Relaxed structures: HfSiC2

Biaxial strain was applied to HfSiC2 in the (0001) plane. Positive strain is tensile. Indices refer to the conventional cell of the ordered crystal (P63mc). The atoms and the rest of the lattice relaxed, so that the only stress is the imposed one.

HfSiC2 (P63mc), -0.8% biaxial strain in the (0001) plane, relaxed in PBE (GPAW):
{"group": "P6_3mc", "cell": {"a": 3.288, "c": 11.253}, "sites": [["C", "2a", 0, 0, 0.0169], ["C", "2b", "1/3", "2/3", 0.2374], ["Hf", "2b", "1/3", "2/3", 0.4355], ["Si", "2a", 0, 0, 0.1862]]}

HfSiC2 (P63mc), +0.8% biaxial strain in the (0001) plane, relaxed in PBE (GPAW):
{"group": "P6_3mc", "cell": {"a": 3.341, "c": 11.16}, "sites": [["C", "2a", 0, 0, 0.0156], ["C", "2b", "1/3", "2/3", 0.2377], ["Hf", "2b", "1/3", "2/3", 0.4367], ["Si", "2a", 0, 0, 0.186]]}

HfSiC2 (P63mc), +1.6% biaxial strain in the (0001) plane, relaxed in PBE (GPAW):
{"group": "P6_3mc", "cell": {"a": 3.368, "c": 11.113}, "sites": [["C", "2a", 0, 0, 0.0149], ["C", "2b", "1/3", "2/3", 0.2378], ["Hf", "2b", "1/3", "2/3", 0.4374], ["Si", "2a", 0, 0, 0.186]]}

HfSiC2 (P63mc), +1.6% biaxial strain in the (0001) plane, other dimensions held, relaxed in PBE (GPAW):
{"group": "P6_3mc", "cell": {"a": 3.368, "c": 11.207}, "sites": [["C", "2a", 0, 0, 0.0151], ["C", "2b", "1/3", "2/3", 0.238], ["Hf", "2b", "1/3", "2/3", 0.4372], ["Si", "2a", 0, 0, 0.1857]]}
